Relaxed structures: V2Fe

In V2Fe at 2.5 GPa, every V atom was replaced by Cr, Nb, Mo or Ta. Each began in the structure of V2Fe, and the atoms and the lattice relaxed at 2.5 GPa within its symmetry.

V2Fe (P-3m1), at 2.5 GPa, relaxed in HSEsol:
{"group": "P-3m1", "cell": {"a": 4.009, "c": 4.896}, "sites": [["Fe", "2d", "1/3", "2/3", 0.6592], ["V", "1a", 0, 0, 0], ["V", "1b", 0, 0, 0.5], ["V", "2d", "1/3", "2/3", 0.1658]]}

Cr2Fe (P-3m1), at 2.5 GPa, spin-polarized, relaxed in r2SCAN (doubtful):
{"group": "P-3m1", "cell": {"a": 4.079, "c": 4.98}, "sites": [["Cr", "1a", 0, 0, 0], ["Cr", "1b", 0, 0, 0.5], ["Cr", "2d", "1/3", "2/3", 0.1674], ["Fe", "2d", "1/3", "2/3", 0.6678]]}

Cr2Fe (P-3m1), at 2.5 GPa, spin-polarized, relaxed in PBEsol:
{"group": "P-3m1", "cell": {"a": 3.943, "c": 4.824}, "sites": [["Cr", "1a", 0, 0, 0], ["Cr", "1b", 0, 0, 0.5], ["Cr", "2d", "1/3", "2/3", 0.1614], ["Fe", "2d", "1/3", "2/3", 0.6558]]}

Nb2Fe (P-3m1), at 2.5 GPa, relaxed in r2SCAN:
{"group": "P-3m1", "cell": {"a": 4.402, "c": 5.393}, "sites": [["Fe", "2d", "1/3", "2/3", 0.6586], ["Nb", "1a", 0, 0, 0], ["Nb", "1b", 0, 0, 0.5], ["Nb", "2d", "1/3", "2/3", 0.1748]]}

Nb2Fe (P-3m1), at 2.5 GPa, relaxed in PBEsol:
{"group": "P-3m1", "cell": {"a": 4.371, "c": 5.343}, "sites": [["Fe", "2d", "1/3", "2/3", 0.6615], ["Nb", "1a", 0, 0, 0], ["Nb", "1b", 0, 0, 0.5], ["Nb", "2d", "1/3", "2/3", 0.1748]]}

Nb2Fe (P-3m1), at 2.5 GPa, relaxed in HSE06:
{"group": "P-3m1", "cell": {"a": 4.394, "c": 5.389}, "sites": [["Fe", "2d", "1/3", "2/3", 0.6564], ["Nb", "1a", 0, 0, 0], ["Nb", "1b", 0, 0, 0.5], ["Nb", "2d", "1/3", "2/3", 0.174]]}

Mo2Fe (P-3m1), at 2.5 GPa, spin-polarized, relaxed in r2SCAN:
{"group": "P-3m1", "cell": {"a": 4.32, "c": 5.302}, "sites": [["Fe", "2d", "1/3", "2/3", 0.6666], ["Mo", "1a", 0, 0, 0], ["Mo", "1b", 0, 0, 0.5], ["Mo", "2d", "1/3", "2/3", 0.1768]]}

Mo2Fe (P-3m1), at 2.5 GPa, spin-polarized, relaxed in PBEsol:
{"group": "P-3m1", "cell": {"a": 4.271, "c": 5.227}, "sites": [["Fe", "2d", "1/3", "2/3", 0.6665], ["Mo", "1a", 0, 0, 0], ["Mo", "1b", 0, 0, 0.5], ["Mo", "2d", "1/3", "2/3", 0.1784]]}

Ta2Fe (P-3m1), at 2.5 GPa, relaxed in r2SCAN:
{"group": "P-3m1", "cell": {"a": 4.404, "c": 5.397}, "sites": [["Fe", "2d", "1/3", "2/3", 0.6577], ["Ta", "1a", 0, 0, 0], ["Ta", "1b", 0, 0, 0.5], ["Ta", "2d", "1/3", "2/3", 0.1764]]}

Ta2Fe (P-3m1), at 2.5 GPa, relaxed in PBEsol:
{"group": "P-3m1", "cell": {"a": 4.378, "c": 5.363}, "sites": [["Fe", "2d", "1/3", "2/3", 0.6598], ["Ta", "1a", 0, 0, 0], ["Ta", "1b", 0, 0, 0.5], ["Ta", "2d", "1/3", "2/3", 0.1767]]}

Ta2Fe (P-3m1), at 2.5 GPa, relaxed in HSE06:
{"group": "P-3m1", "cell": {"a": 4.406, "c": 5.411}, "sites": [["Fe", "2d", "1/3", "2/3", 0.6555], ["Ta", "1a", 0, 0, 0], ["Ta", "1b", 0, 0, 0.5], ["Ta", "2d", "1/3", "2/3", 0.176]]}

Ta2Fe (P-3m1), at 2.5 GPa, relaxed in HSEsol:
{"group": "P-3m1", "cell": {"a": 4.372, "c": 5.366}, "sites": [["Fe", "2d", "1/3", "2/3", 0.6554], ["Ta", "1a", 0, 0, 0], ["Ta", "1b", 0, 0, 0.5], ["Ta", "2d", "1/3", "2/3", 0.1762]]}
